Relaxed structures from a DFT study of Si on Se's site in As2Se3 (C2/m)

They can include metastable forms and reference structures, such as a clean host or a free molecule. Learned potentials proposed many of the starting structures, and made any amorphous part.

A periodic cell (As20Se29Si, charge -2), relaxed in r2SCAN+rVV10:
50
Lattice="-0.8078 0 9.4708 6.8407 -9.333 0.0162 6.8407 9.333 0.0162" pbc="T T T"
Se 5.012 -5.634 0.349
Se 4.959 -1.851 0.34
Se 4.954 1.866 0.333
Se 4.981 5.651 0.354
As 9.824 -0.031 0.842
As 2.605 -1.882 1.361
As 2.609 1.874 1.36
As 9.567 3.695 1.426
As 9.556 -3.724 1.455
Se 7.014 -7.443 2.696
Se 7.008 0.001 2.745
Se 7.044 3.716 2.733
Se 7.015 7.447 2.677
Se 7.038 -3.726 2.766
Se 10.254 -1.829 3.2
Se 10.261 1.822 3.196
Se 3.344 0 3.286
Se 3.413 -3.808 3.381
Se 3.431 3.806 3.365
As 1.075 0.002 4.03
As 8.017 -1.801 4.083
As 8.017 1.801 4.069
As 7.984 5.537 4.132
As 8.012 -5.532 4.162
As 4.675 -5.569 5.217
As 4.663 5.577 5.244
As 4.851 -1.841 5.44
As 4.85 1.845 5.445
As 11.67 -0.015 5.455
Se 9.387 0.008 6.249
Se 2.567 1.851 6.348
Se 9.382 -3.674 6.359
Se 2.569 -1.854 6.351
Se 9.416 3.66 6.384
Se 5.768 -3.745 6.695
Se 5.755 3.751 6.707
Se 5.708 -7.441 6.762
Se 5.859 0.002 6.756
Se 5.681 7.439 6.797
As 3.159 0.002 8.069
As 10.122 -1.861 8.216
As 10.199 1.914 8.16
As 3.347 -3.666 8.272
As 3.328 3.688 8.264
Se 7.828 -5.619 9.209
Se 7.797 -1.874 9.228
Se 12.624 0 9.22
Se 7.855 1.862 9.201
Se 7.838 5.614 9.201
Si 1.139 -0.002 9.432

A periodic cell (As20Se29Si), relaxed in r2SCAN+rVV10:
50
Lattice="-0.8078 0 9.4708 6.8407 -9.333 0.0162 6.8407 9.333 0.0162" pbc="T T T"
Se 5.082 -5.571 0.272
Se 5.082 5.572 0.274
Se 4.868 -1.833 0.384
Se 4.868 1.832 0.383
As 9.296 0.001 1.123
As 9.539 -3.66 1.277
As 9.534 3.661 1.276
As 2.484 -1.89 1.373
As 2.484 1.888 1.373
Se 7.351 -0.001 2.61
Se 7.016 -7.408 2.785
Se 7.13 -3.685 2.801
Se 7.131 3.685 2.803
Se 7.018 7.408 2.789
Se 3.332 0.001 3.187
Se 10.421 -1.896 3.286
Se 10.421 1.896 3.289
Se 3.429 -3.719 3.384
Se 3.427 3.718 3.389
As 1.144 -0.001 4.11
As 8.015 -5.549 4.186
As 8.23 -1.897 4.176
As 8.228 1.895 4.176
As 8.021 5.547 4.19
As 4.603 -5.388 5.131
As 4.604 5.388 5.134
As 11.633 0.003 5.287
As 4.786 -1.774 5.459
As 4.786 1.775 5.461
Se 2.459 -1.843 6.326
Se 9.495 -0.001 6.269
Se 2.459 1.844 6.332
Se 9.411 -3.654 6.37
Se 9.409 3.657 6.368
Se 5.735 -7.353 6.643
Se 5.735 7.355 6.644
Se 5.707 -3.649 6.696
Se 5.709 3.65 6.696
Se 5.757 0 6.855
As 10.547 -1.954 8.009
As 10.547 1.958 8.009
As 2.987 0 8.054
As 3.37 -3.61 8.308
As 3.368 3.611 8.309
Se 7.805 -5.548 9.227
Se 7.75 -1.896 9.231
Se 7.746 1.896 9.23
Se 7.804 5.547 9.228
Se 12.352 0.002 9.39
Si 0.914 0 9.462

A periodic cell (As20Se29Si, charge +2), relaxed in r2SCAN+rVV10:
50
Lattice="-0.8078 0 9.4708 6.8407 -9.333 0.0162 6.8407 9.333 0.0162" pbc="T T T"
Se 5.095 -5.471 0.302
Se 5.122 5.461 0.255
Se 5.182 -1.873 0.359
Se 5.133 1.803 0.405
As 9.436 0.025 1.046
Si 0.778 -0.132 1.062
As 9.517 -3.726 1.158
As 9.523 3.663 1.255
As 2.278 -2.025 1.406
As 2.18 1.81 1.645
Se 7.387 -0.046 2.412
Se 7.058 7.406 2.716
Se 7.208 -3.607 2.755
Se 7.134 3.651 2.755
Se 7.05 -7.236 2.965
Se 3.391 -3.744 3.227
Se 10.354 1.905 3.176
Se 10.453 -1.851 3.308
Se 3.395 0.006 3.264
Se 3.445 3.746 3.353
As 8.142 1.829 4.014
As 8.199 -1.814 4.084
As 8.087 -5.371 4.295
As 8.146 5.371 4.291
As 1.612 -0.033 4.79
As 11.583 -0.137 5.101
As 4.636 5.477 5.135
As 4.617 -5.455 5.173
As 4.625 1.95 5.257
As 4.759 -1.841 5.378
Se 2.476 -1.905 6.193
Se 2.42 1.891 6.247
Se 9.368 -3.638 6.334
Se 9.543 0.004 6.35
Se 9.305 3.662 6.301
Se 5.693 -7.249 6.538
Se 5.752 7.366 6.501
Se 5.655 3.682 6.642
Se 5.685 -3.69 6.657
Se 5.576 0.011 6.882
As 10.423 -1.975 7.927
As 10.445 2 7.909
As 3.442 -3.656 8.374
As 3.657 -0.011 8.421
As 3.454 3.603 8.392
Se 12.167 0.062 9.005
Se 7.905 -1.887 9.071
Se 7.845 1.857 9.11
Se 7.787 5.573 9.179
Se 7.803 -5.55 9.254

A periodic cell (As20Se29Si, charge +4), relaxed in r2SCAN+rVV10:
50
Lattice="-0.8078 0 9.4708 6.8407 -9.333 0.0162 6.8407 9.333 0.0162" pbc="T T T"
Se 5.034 -5.619 0.198
Se 5.034 5.62 0.197
Se 5.003 -1.857 0.323
Se 5.008 1.864 0.321
As 9.524 -3.684 1.23
Si 0.733 -0.01 1.241
As 9.492 0.001 1.172
As 9.524 3.687 1.233
As 2.763 -1.925 1.42
As 2.77 1.931 1.414
Se 7.363 -0.001 2.433
Se 7.126 -3.737 2.656
Se 7.128 3.735 2.66
Se 7.042 -7.601 2.947
Se 7.04 7.598 2.953
Se 3.463 3.671 3.148
Se 3.464 -3.672 3.158
Se 10.331 -1.934 3.155
Se 10.331 1.93 3.156
Se 3.56 0.001 3.295
As 8.127 -1.887 4.019
As 8.126 1.883 4.021
As 8.094 -5.475 4.105
As 8.097 5.47 4.113
As 1.463 0.004 4.443
As 11.546 0 5.225
As 4.754 -5.54 5.3
As 4.757 5.54 5.303
As 4.8 -1.904 5.431
As 4.806 1.905 5.433
Se 9.384 -0.003 6.206
Se 9.36 -3.669 6.337
Se 2.573 -1.919 6.263
Se 2.574 1.923 6.256
Se 9.357 3.672 6.338
Se 5.703 -7.411 6.623
Se 5.702 7.412 6.624
Se 5.747 -3.781 6.761
Se 5.749 3.781 6.766
Se 5.48 0.001 7.067
As 10.247 -1.924 8.026
As 10.248 1.928 8.025
As 3.343 -3.746 8.209
As 3.292 -0.002 8.171
As 3.343 3.748 8.208
Se 7.831 -1.877 9.145
Se 7.831 1.878 9.146
Se 7.853 -5.683 9.245
Se 12.063 0.004 9.187
Se 7.853 5.683 9.247

A periodic cell (As20Se29Si, charge -1, atomic moments summing to 0.5 μB), relaxed in r2SCAN+rVV10:
50
Lattice="-0.8078 0 9.4708 6.8407 -9.333 0.0162 6.8407 9.333 0.0162" pbc="T T T"
Si 1.836 0 0.017
Se 5.051 -5.631 0.298
Se 5.05 5.633 0.301
Se 4.948 -1.858 0.393
Se 4.949 1.859 0.394
As 9.704 0.001 0.95
As 9.527 -3.626 1.334
As 9.525 3.627 1.332
As 2.567 -1.897 1.37
As 2.568 1.895 1.371
Se 7.027 -7.422 2.718
Se 7.061 -3.695 2.712
Se 7.122 -0.001 2.698
Se 7.062 3.695 2.714
Se 7.029 7.422 2.722
Se 10.278 -1.844 3.217
Se 10.278 1.844 3.218
Se 3.357 0.001 3.268
Se 3.404 -3.77 3.434
Se 3.402 3.771 3.438
As 7.958 -5.522 4.134
As 8.049 -1.816 4.093
As 1.127 0 4.078
As 8.049 1.813 4.093
As 7.963 5.519 4.138
As 4.619 -5.444 5.169
As 4.621 5.446 5.174
As 11.665 -0.001 5.393
As 4.806 -1.796 5.461
As 4.806 1.798 5.463
Se 9.434 -0.001 6.217
Se 9.425 -3.655 6.417
Se 2.502 -1.847 6.371
Se 2.502 1.849 6.376
Se 9.424 3.656 6.414
Se 5.713 -7.404 6.722
Se 5.742 -3.688 6.686
Se 5.745 3.69 6.687
Se 5.713 7.405 6.726
Se 5.822 0 6.809
As 10.406 1.96 8.049
As 10.401 -1.958 8.051
As 3.062 0 8.063
As 3.38 -3.629 8.327
As 3.379 3.629 8.329
Se 7.827 -5.61 9.212
Se 7.818 -1.875 9.218
Se 7.818 1.875 9.217
Se 7.825 5.609 9.213
Se 12.492 0.002 9.353

A periodic cell (As20Se29Si, charge +1, atomic moments summing to 0.6 μB), relaxed in r2SCAN+rVV10:
50
Lattice="-0.8078 0 9.4708 6.8407 -9.333 0.0162 6.8407 9.333 0.0162" pbc="T T T"
Se 5.057 -5.621 0.257
Se 5.052 5.622 0.265
Se 4.936 -1.87 0.409
Se 4.932 1.868 0.411
As 9.255 0.002 1.083
As 9.53 -3.674 1.342
As 9.526 3.672 1.334
As 2.59 -1.857 1.362
As 2.588 1.856 1.36
Se 7.328 -0.002 2.606
Se 7.022 -7.44 2.709
Se 7.027 7.436 2.713
Se 7.109 -3.713 2.755
Se 7.119 3.713 2.762
Se 3.33 0.005 3.185
Se 10.373 -1.904 3.252
Se 10.377 1.898 3.253
Se 3.388 -3.712 3.425
Se 3.379 3.714 3.425
As 1.083 0 4.07
As 7.953 -5.575 4.156
As 8.189 -1.901 4.159
As 8.194 1.899 4.164
As 7.964 5.575 4.164
As 4.647 -5.431 5.176
As 4.656 5.439 5.191
As 11.594 -0.001 5.3
As 4.856 -1.792 5.461
As 4.862 1.799 5.464
Se 9.41 -0.004 6.208
Se 2.517 -1.83 6.336
Se 2.522 1.837 6.339
Se 9.411 -3.658 6.394
Se 9.41 3.656 6.389
Se 5.68 -7.39 6.683
Se 5.749 -3.682 6.708
Se 5.753 3.686 6.718
Se 5.679 7.388 6.692
Se 5.808 0.001 6.849
As 10.407 -1.97 8.012
As 3.025 0.003 7.976
As 10.425 1.971 8.009
As 3.395 -3.628 8.344
As 3.392 3.631 8.347
Se 7.696 -1.938 9.243
Se 7.691 1.936 9.246
Se 7.844 -5.595 9.26
Se 7.845 5.592 9.26
Si 0.992 -0.001 9.415
Se 12.465 0 9.382

A periodic cell (As20Se29Si, charge +3, atomic moments summing to 0.6 μB), relaxed in r2SCAN+rVV10:
50
Lattice="-0.8078 0 9.4708 6.8407 -9.333 0.0162 6.8407 9.333 0.0162" pbc="T T T"
Se 5.073 -5.505 0.246
Se 5.082 5.521 0.22
Se 5.157 1.866 0.348
Se 5.115 -1.862 0.389
As 9.422 0.001 1.055
As 9.492 -3.698 1.228
Si 0.564 -0.002 1.301
As 9.504 3.672 1.253
As 2.397 -1.904 1.508
As 2.35 1.869 1.562
Se 7.355 -0.015 2.386
Se 7.192 -3.662 2.748
Se 7.163 3.661 2.725
Se 7.078 -7.386 2.809
Se 7.102 7.458 2.851
Se 10.369 1.898 3.148
Se 3.416 -3.702 3.163
Se 10.398 -1.862 3.202
Se 3.427 3.691 3.212
Se 3.497 -0.001 3.264
As 8.182 -1.822 4.029
As 8.158 1.815 3.997
As 8.177 -5.364 4.318
As 8.18 5.335 4.291
As 1.64 -0.05 4.725
As 11.58 -0.033 5.14
As 4.672 -5.499 5.195
As 4.661 5.501 5.173
As 4.772 -1.874 5.393
As 4.715 1.895 5.355
Se 2.487 -1.927 6.177
Se 2.476 1.898 6.211
Se 9.328 -3.642 6.277
Se 9.497 0.015 6.289
Se 9.33 3.647 6.28
Se 5.712 -7.321 6.522
Se 5.703 7.338 6.524
Se 5.694 -3.732 6.683
Se 5.688 3.733 6.656
Se 5.554 -0.008 6.953
As 10.363 -1.978 7.987
As 10.377 1.945 7.965
As 3.39 3.655 8.335
As 3.372 -3.672 8.364
As 3.582 0.009 8.436
Se 12.143 -0.016 9.035
Se 7.853 -1.894 9.085
Se 7.866 1.87 9.072
Se 7.823 -5.605 9.276
Se 7.804 5.633 9.266

A periodic cell (As20Se29Si, charge -2), relaxed in r2SCAN+rVV10:
50
Lattice="-0.8078 0 9.4708 6.8407 -9.333 0.0162 6.8407 9.333 0.0162" pbc="T T T"
Se 4.97 -5.605 0.269
Se 4.972 5.607 0.277
Se 5.073 -1.855 0.371
Se 11.834 -0.002 0.362
Se 5.075 1.846 0.371
As 9.44 -3.763 1.171
As 9.439 3.774 1.157
As 9.535 0.005 1.342
As 2.924 -1.753 1.63
As 2.929 1.758 1.634
Se 7.047 -3.776 2.705
Se 7.026 -0.001 2.731
Se 7.049 3.77 2.708
Se 7.134 -7.481 2.804
Se 7.132 7.473 2.813
Se 3.483 -3.786 3.21
Se 10.246 -1.848 3.177
Se 10.249 1.845 3.17
Se 3.484 3.782 3.222
Si 3.405 0 3.38
As 8.042 -5.603 4.095
As 8.04 -1.887 4.058
As 8.044 1.884 4.056
As 8.048 5.595 4.101
As 1.156 -0.003 4.315
As 4.59 -1.639 5.091
As 4.596 1.711 5.143
As 4.968 -5.565 5.478
As 11.783 -0.007 5.478
As 4.939 5.57 5.466
Se 2.489 -1.835 6.247
Se 9.486 -3.727 6.29
Se 9.484 -0.005 6.261
Se 2.475 1.845 6.268
Se 9.503 3.717 6.284
Se 5.753 0.014 6.495
Se 5.83 -3.773 6.724
Se 5.819 3.752 6.699
Se 5.842 -7.526 6.875
Se 5.841 7.501 6.868
As 3.329 -3.733 8.147
As 10.166 -1.856 8.156
As 10.167 1.848 8.151
As 3.311 3.729 8.167
As 3.319 -0.004 8.295
Se 7.869 -5.578 9.131
Se 7.826 -1.847 9.108
Se 7.824 1.831 9.104
Se 7.864 5.562 9.106
Se 1.117 0.001 9.339

A periodic cell (As20Se29Si), relaxed in r2SCAN+rVV10:
50
Lattice="-0.8078 0 9.4708 6.8407 -9.333 0.0162 6.8407 9.333 0.0162" pbc="T T T"
Se 5.098 1.807 0.241
Se 4.87 -5.536 0.3
Se 11.806 0.109 0.271
Se 5.095 5.682 0.273
Se 5.049 -1.842 0.589
As 2.657 1.969 1.178
As 9.621 -3.742 1.264
As 9.494 0.034 1.341
As 9.305 3.755 1.306
As 2.846 -1.757 1.706
Se 7.063 -7.391 2.601
Se 7.146 -3.741 2.677
Se 7.084 0.019 2.777
Se 7.024 3.757 2.779
Se 7.008 7.516 2.805
Se 3.399 -3.815 3.098
Se 10.239 1.916 3.142
Se 10.326 -1.829 3.203
Se 3.481 3.679 3.252
Si 3.095 -0.352 3.863
As 8.065 -5.565 4.039
As 8.104 -1.866 4.065
As 0.751 0.154 4.173
As 8.074 1.894 4.152
As 8.023 5.635 4.155
As 4.583 1.367 4.948
As 5.226 -2.081 5.341
As 4.961 5.619 5.428
As 4.877 -5.61 5.497
As 11.653 0.051 5.456
Se 2.788 -1.772 5.727
Se 9.44 3.837 6.212
Se 9.527 -3.752 6.276
Se 9.37 0.005 6.267
Se 2.667 1.81 6.345
Se 5.88 -0.094 6.516
Se 5.846 3.87 6.799
Se 5.815 7.578 6.783
Se 5.744 -7.461 6.877
Se 5.932 -3.831 6.881
As 3.612 3.725 7.954
As 10.027 1.849 8.129
As 10.217 -1.872 8.181
As 3.385 0.022 8.281
As 3.236 -3.661 8.449
Se 7.872 -5.616 9.195
Se 7.88 -1.946 9.21
Se 1.088 0.039 9.188
Se 7.721 1.783 9.155
Se 7.79 5.661 9.233

A periodic cell (As20Se29Si, charge -1, atomic moments summing to 0.6 μB), relaxed in r2SCAN+rVV10:
50
Lattice="-0.8078 0 9.4708 6.8407 -9.333 0.0162 6.8407 9.333 0.0162" pbc="T T T"
Se 4.994 -5.6 0.287
Se 5.12 -1.86 0.31
Se 5.123 1.86 0.312
Se 4.998 5.607 0.291
Se 11.825 0.006 0.382
As 9.483 -3.758 1.221
As 9.481 3.756 1.226
As 9.52 0 1.358
As 2.929 -1.786 1.49
As 2.928 1.79 1.49
Se 7.161 -7.489 2.745
Se 7.05 -3.774 2.705
Se 7.005 0 2.747
Se 7.05 3.778 2.703
Se 7.16 7.491 2.746
Se 10.225 -1.838 3.196
Se 10.223 1.837 3.197
Se 3.465 3.787 3.249
Se 3.463 -3.786 3.252
Si 3.401 0 3.366
As 8.029 -5.603 4.08
As 8.014 -1.887 4.076
As 8.012 1.89 4.077
As 8.027 5.606 4.081
As 1.124 0 4.253
As 4.545 -1.683 5.106
As 4.544 1.65 5.08
As 4.9 -5.6 5.466
As 11.754 0.001 5.485
As 4.919 5.597 5.476
Se 9.47 -3.722 6.329
Se 2.471 -1.836 6.301
Se 9.46 -0.001 6.302
Se 2.484 1.837 6.298
Se 9.457 3.723 6.327
Se 5.728 -0.007 6.485
Se 5.803 -3.807 6.729
Se 5.814 3.824 6.754
Se 5.809 -7.511 6.869
Se 5.812 7.523 6.873
As 3.378 -3.741 8.14
As 3.399 3.739 8.131
As 10.163 -1.856 8.177
As 3.397 0.002 8.193
As 10.158 1.853 8.177
Se 7.895 -5.618 9.194
Se 7.825 -1.872 9.15
Se 7.823 1.869 9.152
Se 7.892 5.616 9.198
Se 1.155 0.002 9.344

A periodic cell (As20Se29Si, charge -2), relaxed in r2SCAN+rVV10:
50
Lattice="-0.8078 0 9.4708 6.8407 -9.333 0.0162 6.8407 9.333 0.0162" pbc="T T T"
Se 4.979 -5.55 0.289
Se 5.081 -1.862 0.315
Se 5.076 1.859 0.307
Se 4.973 5.548 0.291
Se 11.806 0 0.386
As 2.607 -1.748 1.224
As 2.603 1.745 1.218
As 9.432 -0.001 1.306
As 9.387 -3.786 1.453
As 9.379 3.784 1.459
Se 6.97 -0.004 2.601
Se 7.052 -3.716 2.668
Se 7.053 3.707 2.66
Se 7.113 -7.436 2.833
Se 7.116 7.438 2.84
Se 3.521 -3.757 3.141
Se 3.446 0.002 3.083
Se 3.52 3.753 3.134
Se 10.163 -1.857 3.199
Se 10.159 1.851 3.203
As 7.859 -1.878 3.986
As 7.854 1.873 3.987
As 1.232 0.003 4.087
As 8.316 -5.817 4.336
As 8.324 5.827 4.349
As 4.877 -5.585 5.394
As 4.88 5.58 5.395
As 4.954 -1.805 5.48
As 11.68 -0.002 5.453
As 4.954 1.803 5.482
Se 2.561 -1.876 6.055
Se 2.565 1.883 6.056
Se 9.474 -3.701 6.289
Se 9.436 -0.002 6.303
Se 9.475 3.7 6.291
Se 5.837 -7.46 6.756
Se 5.801 -3.729 6.776
Se 5.804 3.728 6.779
Se 5.837 7.455 6.758
Si 5.916 -0.003 6.888
As 3.261 -3.829 8.189
As 10.126 -1.854 8.244
As 3.929 -0.005 8.232
As 10.129 1.849 8.246
As 3.258 3.816 8.179
Se 7.793 -5.593 9.146
Se 7.804 -1.873 9.145
Se 7.806 1.868 9.147
Se 0.908 -0.006 9.222
Se 7.792 5.588 9.153

A periodic cell (As20Se29Si), relaxed in r2SCAN+rVV10:
50
Lattice="-0.8078 0 9.4708 6.8407 -9.333 0.0162 6.8407 9.333 0.0162" pbc="T T T"
Se 5.068 5.565 0.2
Se 5.016 -5.543 0.344
Se 11.823 0 0.297
Se 4.998 -1.786 0.452
Se 5.022 1.957 0.509
As 9.459 0.038 1.211
As 2.484 -1.803 1.259
As 9.545 3.787 1.345
As 9.349 -3.767 1.43
As 2.504 1.765 1.386
Se 7.146 -3.633 2.647
Se 7.047 0.096 2.71
Se 7.026 3.791 2.711
Se 6.961 7.414 2.695
Se 7.054 -7.494 2.935
Se 3.385 -3.745 3.093
Se 3.346 -0.028 3.099
Se 10.259 1.971 3.146
Se 10.327 -1.78 3.189
Se 3.463 3.783 3.194
As 8.074 -1.832 3.973
As 7.991 5.609 4.045
As 1.15 -0.065 4.113
As 8.027 1.911 4.051
As 8.293 -5.779 4.436
As 4.731 1.796 5.274
As 5.509 -2.18 5.369
As 11.68 -0.071 5.374
As 4.837 5.527 5.378
As 5.036 -5.638 5.496
Se 2.416 1.865 6.033
Se 3.217 -1.644 6.053
Se 9.443 -3.75 6.281
Se 9.469 0.054 6.265
Se 9.592 3.833 6.29
Si 5.04 -0.231 6.711
Se 5.729 3.58 6.698
Se 5.802 7.43 6.726
Se 5.852 -7.551 6.797
Se 6.095 -3.912 6.961
As 10.136 1.831 8.112
As 3.398 -3.759 8.211
As 10.187 -1.908 8.229
As 3.281 3.819 8.252
As 3.584 0.081 8.555
Se 7.909 5.644 9.015
Se 7.824 -1.824 9.149
Se 7.823 1.839 9.053
Se 7.767 -5.545 9.241
Se 0.769 0.052 9.309

A periodic cell (As20Se29Si, atomic moments summing to 1.1 μB), relaxed in r2SCAN+rVV10:
50
Lattice="-0.8078 0 9.4708 6.8407 -9.333 0.0162 6.8407 9.333 0.0162" pbc="T T T"
Se 11.723 -0.016 0.178
Se 4.985 -5.646 0.334
Se 4.98 5.643 0.261
Se 5.066 1.86 0.413
Se 4.996 -1.921 0.472
As 9.548 -3.917 1.243
As 9.336 0.117 1.225
As 2.678 1.748 1.203
As 2.641 -1.783 1.309
As 9.503 3.847 1.357
Se 6.993 -7.492 2.633
Se 7.025 3.837 2.735
Se 6.976 7.526 2.729
Se 7.015 -3.803 2.78
Se 7.015 -0.021 2.773
Se 3.395 3.769 3.036
Se 3.394 -3.657 3.19
Se 3.355 0.025 3.175
Se 10.208 1.865 3.153
Se 10.299 -1.915 3.334
As 7.993 -5.674 4.021
As 1.103 0.052 4.028
As 7.963 1.9 4.05
As 8.035 -1.936 4.11
As 7.999 5.67 4.089
As 11.421 -0.022 5.237
As 4.731 5.647 5.316
As 4.839 -5.587 5.4
As 5.276 -1.909 5.695
As 5.412 1.789 5.788
Se 9.385 -3.878 6.252
Se 2.933 -1.797 6.335
Se 9.228 0.041 6.259
Se 3.071 1.726 6.287
Se 9.418 3.832 6.262
Se 5.639 -7.495 6.726
Se 5.531 7.527 6.72
Se 5.92 -3.922 6.905
Se 5.94 3.874 6.912
Si 6.084 -0.236 7.341
As 9.971 -1.777 8.04
As 3.489 3.694 8.112
As 3.342 -3.723 8.163
As 10.149 1.928 8.153
As 3.73 -0.072 8.259
Se 7.463 -1.584 8.919
Se 7.911 -5.641 9.106
Se 1.099 -0.016 9.058
Se 7.86 5.64 9.133
Se 7.732 1.95 9.221

A periodic cell (As20Se29Si, charge -1, atomic moments summing to 0.5 μB), relaxed in r2SCAN+rVV10:
50
Lattice="-0.8078 0 9.4708 6.8407 -9.333 0.0162 6.8407 9.333 0.0162" pbc="T T T"
Se 5.004 -5.546 0.286
Se 5.058 -1.858 0.343
Se 5.055 1.851 0.344
Se 4.999 5.538 0.288
Se 11.825 -0.003 0.397
As 2.573 -1.782 1.265
As 9.436 -0.003 1.287
As 2.569 1.772 1.265
As 9.408 -3.783 1.426
As 9.405 3.775 1.426
Se 6.986 -0.005 2.581
Se 7.079 -3.715 2.656
Se 7.081 3.702 2.65
Se 7.114 -7.44 2.831
Se 7.118 7.432 2.836
Se 3.511 -3.773 3.132
Se 3.418 -0.004 3.082
Se 3.509 3.765 3.129
Se 10.186 -1.856 3.212
Se 10.186 1.844 3.214
As 7.883 -1.873 3.968
As 7.883 1.864 3.967
As 1.233 -0.002 4.117
As 8.296 -5.8 4.327
As 8.304 5.796 4.336
As 4.885 -5.606 5.395
As 4.929 -1.86 5.418
As 11.751 -0.007 5.448
As 4.924 1.853 5.419
As 4.884 5.594 5.398
Se 2.554 -1.888 6.036
Se 2.551 1.885 6.035
Se 9.472 -3.71 6.305
Se 9.533 -0.005 6.307
Se 9.477 3.701 6.303
Se 5.873 -7.445 6.765
Se 5.815 -3.734 6.761
Se 5.815 3.727 6.762
Se 5.873 7.431 6.766
Si 5.666 -0.003 6.892
As 3.259 -3.851 8.166
As 10.169 -1.846 8.241
As 10.174 1.835 8.241
As 3.255 3.838 8.164
As 3.817 -0.004 8.359
Se 7.792 -5.567 9.147
Se 7.828 -1.848 9.115
Se 7.829 1.837 9.116
Se 7.792 5.554 9.149
Se 0.905 -0.006 9.23

A periodic cell (As20Se29Si), relaxed in r2SCAN+rVV10:
50
Lattice="-0.8078 0 9.4708 6.8407 -9.333 0.0162 6.8407 9.333 0.0162" pbc="T T T"
Se 5.286 -1.81 0.045
Se 5.097 -5.604 0.251
Se 11.86 -0.046 0.418
Se 4.97 5.567 0.431
Se 4.913 1.755 0.493
As 2.909 -1.897 0.873
As 9.556 3.743 1.12
As 9.419 -3.755 1.385
As 9.544 0.028 1.398
As 2.589 1.509 1.447
Se 7.018 -3.656 2.686
Se 7.035 0.053 2.722
Se 7.119 3.821 2.702
Se 7.41 7.542 2.822
Se 7.01 -7.407 3.082
Si 2.555 -0.499 3.108
Se 3.381 3.749 3.208
Se 10.182 -1.825 3.255
Se 10.28 1.859 3.271
Se 3.599 -3.844 3.366
As 8.013 -5.453 4.13
As 7.957 -1.801 4.114
As 8.039 1.925 4.05
As 8.083 5.585 4.127
As 4.196 -1.739 4.442
As 1.21 0.445 4.85
As 4.968 -5.714 5.444
As 4.953 1.985 5.363
As 4.779 5.634 5.439
As 11.702 -0.067 5.515
Se 2.588 -1.828 6.2
Se 2.592 1.989 6.195
Se 9.547 3.663 6.337
Se 9.41 -3.714 6.38
Se 9.444 -0.019 6.389
Se 5.852 -3.875 6.708
Se 5.84 3.805 6.717
Se 5.825 0.239 6.776
Se 5.789 7.419 6.862
Se 5.767 -7.597 6.958
As 3.697 -3.803 7.903
As 3.695 0.026 7.986
As 10.131 -1.867 8.225
As 10.257 1.814 8.203
As 3.279 3.766 8.475
Se 1.022 -0.105 9.144
Se 7.914 5.573 9.061
Se 7.796 -5.548 9.242
Se 7.827 -1.814 9.224
Se 7.815 1.938 9.231

A periodic cell (As40Se59Si, charge -1, atomic moments summing to 0.6 μB), relaxed in r2SCAN+rVV10:
100
Lattice="-13.6814 0 -0.0324 -6.0329 9.333 -9.487 -6.0329 -9.333 -9.487" pbc="T T T"
Se -13.862 0.017 -18.582
As -16.154 0.008 -17.627
Se -11.77 -1.861 -16.225
Se -18.695 0 -16.232
Se -11.762 1.884 -16.247
Se -15.452 -1.863 -15.778
Se -15.459 1.864 -15.778
Si -22.377 -0.007 -15.595
As -10.845 -3.748 -14.865
As -17.692 -1.888 -14.878
As -17.691 1.892 -14.866
As -10.859 3.762 -14.885
As -10.972 0.015 -14.695
As -21.19 -1.693 -14.148
As -21.216 1.685 -14.139
As -14.097 -3.768 -13.579
As -14.127 -0.018 -13.621
As -14.089 3.749 -13.588
Se -9.528 -1.896 -12.799
Se -9.541 1.899 -12.765
Se -9.39 -5.647 -12.683
Se -16.355 -0.01 -12.652
Se -9.381 5.665 -12.665
Se -16.328 -3.803 -12.619
Se -20.075 -0.002 -12.631
Se -16.323 3.79 -12.647
Se -13.059 -5.601 -12.223
Se -13.116 -1.883 -12.232
Se -13.124 1.867 -12.228
Se -13.065 5.596 -12.229
Se -19.891 -3.889 -12.108
Se -19.886 3.876 -12.133
As -8.633 0.005 -11.007
As -8.479 -3.754 -10.89
As -8.466 3.751 -10.905
As -8.7 -7.477 -10.789
As -15.521 -5.629 -10.778
As -15.554 -1.875 -10.821
As -15.555 1.867 -10.83
As -15.532 5.619 -10.777
As -8.696 7.461 -10.799
Se -17.907 -1.903 -9.877
Se -11.011 0.001 -9.897
Se -17.919 1.883 -9.886
Se -11.014 -7.453 -9.832
Se -17.837 -5.703 -9.795
Se -11.038 -3.71 -9.808
Se -11.036 3.716 -9.815
Se -17.858 5.673 -9.816
Se -11.008 7.45 -9.838
Se -7.766 -1.835 -9.305
Se -7.763 1.833 -9.315
Se -7.824 -5.556 -9.158
Se -14.692 -3.708 -9.168
Se -14.697 0.004 -9.193
Se -14.707 3.706 -9.177
Se -7.814 5.57 -9.163
Se -14.579 -7.475 -9.1
Se -14.595 7.457 -9.105
As -17.052 -3.708 -8.278
As -10.128 -1.861 -8.316
As -10.136 1.88 -8.324
As -17.081 3.716 -8.304
As -10.17 5.523 -8.253
As -10.18 -5.514 -8.245
As -17.015 0.01 -8.19
As -16.855 -7.543 -8.055
As -16.875 7.529 -8.037
Se -12.649 -5.576 -6.763
Se -5.83 -3.707 -6.795
Se -12.595 -1.836 -6.835
Se -5.828 0.004 -6.782
Se -12.596 1.839 -6.842
Se -5.833 3.723 -6.779
Se -12.644 5.577 -6.783
Se -16.274 -1.855 -6.403
Se -16.278 1.85 -6.4
Se -16.255 -5.546 -6.321
Se -9.394 -3.722 -6.336
Se -9.341 0.003 -6.284
Se -9.393 3.724 -6.341
Se -16.253 5.545 -6.341
As -11.581 0.006 -5.451
As -11.635 3.701 -5.457
As -11.632 -3.691 -5.445
As -4.819 -1.859 -5.43
As -4.815 1.873 -5.422
As -8.054 -1.857 -4.115
As -14.827 0 -4.089
As -8.051 1.844 -4.111
As -14.73 -3.699 -4.033
As -14.733 3.701 -4.029
Se -10.257 -1.838 -3.119
Se -3.41 0.007 -3.134
Se -10.25 1.848 -3.12
Se -7.013 -0.007 -2.75
Se -13.82 -1.774 -2.706
Se -13.825 1.776 -2.707
As -9.437 -0.014 -1.255
Se -11.747 0.003 -0.212
